Relaxed structures: Ba2PtCuZn6

Films of Ba2PtCuZn6 were cut with (10-10) or (11-20) faces. Each has the bulk's composition, and bare surfaces. Indices refer to the conventional cell of the ordered crystal (R-3m). The in-plane lattice was held at the bulk's, and all atoms relaxed.

Ba2PtCuZn6 (R-3m), relaxed in LDA (SIESTA):
{"group": "R-3m", "cell": {"a": 6.483, "c": 16.63}, "sites": [["Ba", "6c", 0, 0, 0.2074], ["Cu", "3b", 0, 0, 0.5], ["Pt", "3a", 0, 0, 0], ["Zn", "18h", 0.0696, 0.5348, 0.2797]]}

The (10-10) surface of Ba2PtCuZn6 (R-3m), 7.6 Å film, relaxed in r2SCAN (our DFT code):
40
Lattice="17.2038 0 0 0 6.6259 0 0 0 20.2133" pbc="T T F"
Zn 15.946 2.029 6.664
Ba 2.045 3.313 6.685
Zn 15.946 4.597 6.664
Ba 8.678 3.313 6.97
Zn 0.286 0 7.121
Zn 10.082 0 7.084
Zn 4.682 1.342 7.774
Zn 4.682 5.283 7.774
Cu 2.606 0 7.877
Cu 14.068 3.313 7.869
Zn 11.964 2.081 8.447
Pt 6.089 3.313 8.366
Zn 11.964 4.545 8.447
Zn 16.394 3.313 8.799
Ba 14.684 0 8.958
Pt 10.969 0 9.347
Zn 1.237 1.297 9.527
Zn 1.237 5.329 9.527
Ba 7.373 0 9.554
Zn 3.693 0 10.014
Zn 7.776 3.313 10.2
Zn 10.232 2.016 10.687
Ba 4.096 3.313 10.659
Zn 10.232 4.61 10.687
Pt 0.501 3.313 10.866
Ba 13.989 3.313 11.255
Zn 12.279 0 11.414
Pt 5.38 0 11.847
Zn 16.709 1.232 11.766
Zn 16.709 5.394 11.766
Cu 14.605 0 12.345
Cu 8.863 3.313 12.337
Zn 6.787 1.971 12.44
Zn 6.787 4.655 12.44
Zn 1.388 3.313 13.129
Zn 11.183 3.313 13.092
Ba 2.791 0 13.244
Ba 9.424 0 13.529
Zn 12.727 1.284 13.549
Zn 12.727 5.342 13.549

The (10-10) surface of Ba2PtCuZn6 (R-3m), 7.6 Å film, relaxed in PBEsol (our DFT code):
40
Lattice="16.9179 0 0 0 6.5953 0 0 0 20.2133" pbc="T T F"
Zn 15.656 2.008 6.692
Ba 1.983 3.298 6.747
Zn 15.656 4.588 6.692
Zn 0.253 0 7.104
Zn 9.893 0 7.051
Ba 8.634 3.298 7.113
Cu 2.558 0 7.817
Zn 4.619 1.344 7.792
Zn 4.619 5.251 7.792
Cu 13.839 3.298 7.913
Pt 6.02 3.298 8.409
Zn 11.776 2.061 8.476
Zn 11.776 4.535 8.476
Zn 16.142 3.298 8.832
Ba 14.473 0 8.998
Pt 10.719 0 9.333
Zn 1.19 1.287 9.489
Zn 1.19 5.309 9.489
Ba 7.252 0 9.576
Zn 3.601 0 9.965
Zn 7.678 3.298 10.248
Ba 4.027 3.298 10.637
Zn 10.089 2.011 10.725
Zn 10.089 4.584 10.725
Pt 0.559 3.298 10.881
Ba 13.723 3.298 11.216
Zn 12.054 0 11.382
Zn 16.421 1.237 11.737
Zn 16.421 5.358 11.737
Pt 5.259 0 11.805
Cu 14.358 0 12.3
Zn 6.66 1.953 12.422
Cu 8.721 3.298 12.396
Zn 6.66 4.642 12.422
Ba 2.644 0 13.1
Zn 11.025 3.298 13.109
Zn 1.385 3.298 13.162
Ba 9.296 0 13.466
Zn 12.54 1.29 13.521
Zn 12.54 5.305 13.521

The (11-20) surface of Ba2PtCuZn6 (R-3m), 9.9 Å film, relaxed in r2SCAN (our DFT code):
30
Lattice="9.5613 -0.0483 0 -0.3436 6.8849 0 0 0 22.1988" pbc="T T F"
Zn 0.313 1.289 6.616
Zn 8.904 5.547 6.616
Ba 6.652 0.89 7.497
Ba 2.565 5.947 7.497
Zn 2.274 2.587 7.712
Zn 6.944 4.249 7.712
Cu -0.172 3.442 7.793
Pt 4.609 3.418 7.985
Zn 0.373 1.423 9.129
Zn 8.845 5.414 9.129
Zn 4.117 1.802 9.726
Zn 5.101 5.035 9.726
Pt 0 0 11.099
Cu 4.781 -0.024 11.099
Zn 2.408 0.477 11.099
Ba 7.371 2.856 11.099
Ba 1.847 3.981 11.099
Zn 6.81 6.359 11.099
Zn 4.117 1.802 12.473
Zn 5.101 5.035 12.473
Zn 0.373 1.423 13.07
Zn 8.845 5.414 13.07
Pt 4.609 3.418 14.214
Cu -0.172 3.442 14.406
Zn 2.274 2.587 14.487
Zn 6.944 4.249 14.487
Ba 6.652 0.89 14.702
Ba 2.565 5.947 14.702
Zn 0.313 1.289 15.583
Zn 8.904 5.547 15.583

The (11-20) surface of Ba2PtCuZn6 (R-3m), 9.9 Å film, relaxed in PBEsol (our DFT code):
30
Lattice="9.4762 0.0072 0 -0.301 6.7978 0 0 0 22.1988" pbc="T T F"
Zn 0.296 1.268 6.617
Zn 8.879 5.537 6.617
Ba 6.605 0.882 7.618
Ba 2.57 5.923 7.618
Zn 2.253 2.596 7.71
Zn 6.923 4.209 7.71
Cu -0.151 3.399 7.809
Pt 4.588 3.403 7.929
Zn 0.422 1.41 9.137
Zn 8.753 5.395 9.137
Zn 4.11 1.881 9.762
Zn 5.065 4.924 9.762
Pt 0 0 11.099
Cu 4.738 0.004 11.099
Zn 2.396 0.516 11.099
Ba 7.371 2.845 11.099
Ba 1.804 3.96 11.099
Zn 6.779 6.289 11.099
Zn 4.11 1.881 12.437
Zn 5.065 4.924 12.437
Zn 0.422 1.41 13.062
Zn 8.753 5.395 13.062
Pt 4.588 3.403 14.27
Cu -0.151 3.399 14.39
Zn 2.253 2.596 14.489
Zn 6.923 4.209 14.489
Ba 6.605 0.882 14.581
Ba 2.57 5.923 14.581
Zn 0.296 1.268 15.582
Zn 8.879 5.537 15.582

The (11-20) surface of Ba2PtCuZn6 (R-3m), 9.9 Å film, relaxed in LDA (SIESTA):
30
Lattice="9.315 0.0027 0 -0.2991 6.6842 0 0 0 22.1988" pbc="T T F"
Zn 0.267 1.24 6.704
Zn 8.749 5.446 6.704
Ba 6.512 0.759 7.793
Zn 2.184 2.61 7.784
Cu -0.15 3.342 7.845
Zn 6.832 4.077 7.784
Ba 2.504 5.928 7.793
Pt 4.508 3.343 7.92
Zn 0.418 1.42 9.195
Zn 8.598 5.267 9.195
Zn 4.084 1.92 9.808
Zn 4.932 4.767 9.808
Pt 0 0 11.099
Cu 4.657 0.001 11.099
Zn 2.359 0.551 11.099
Ba 7.258 2.781 11.099
Ba 1.758 3.906 11.099
Zn 6.657 6.136 11.099
Zn 4.084 1.92 12.391
Zn 4.932 4.767 12.391
Zn 0.418 1.42 13.004
Zn 8.598 5.267 13.004
Pt 4.508 3.343 14.279
Ba 6.512 0.759 14.406
Zn 2.184 2.61 14.415
Cu -0.15 3.342 14.353
Zn 6.832 4.077 14.415
Ba 2.504 5.928 14.406
Zn 0.267 1.24 15.495
Zn 8.749 5.446 15.495
